Relaxed structures: ZnTiO3

In ZnTiO3, every Zn atom was replaced by Mg or Mn. Each began in the structure of ZnTiO3, and the atoms and the lattice relaxed within its symmetry.

MnTiO3 (R-3), spin-polarized, not the ground state, relaxed in r2SCAN (VASP):
{"group": "R-3", "cell": {"a": 5.139, "c": 14.173}, "sites": [["Mn", "6c", 0, 0, 0.3596], ["O", "18f", 0.016, 0.376, 0.4219], ["Ti", "6c", 0, 0, 0.1473]]}

MnTiO3 (R-3), held on the lattice of ZnTiO3, spin-polarized, relaxed in r2SCAN (VASP):
{"group": "R-3", "cell": {"a": 5.082, "c": 13.889}, "sites": [["Mn", "6c", 0, 0, 0.3599], ["O", "18f", 0.0175, 0.6419, 0.421], ["Ti", "6c", 0, 0, 0.1472]]}

MnTiO3 (R-3), held on the lattice of ZnTiO3, spin-polarized, relaxed in PBEsol (VASP):
{"group": "R-3", "cell": {"a": 5.068, "c": 13.844}, "sites": [["Mn", "6c", 0, 0, 0.3595], ["O", "18f", 0.0187, 0.373, 0.4204], ["Ti", "6c", 0, 0, 0.1471]]}
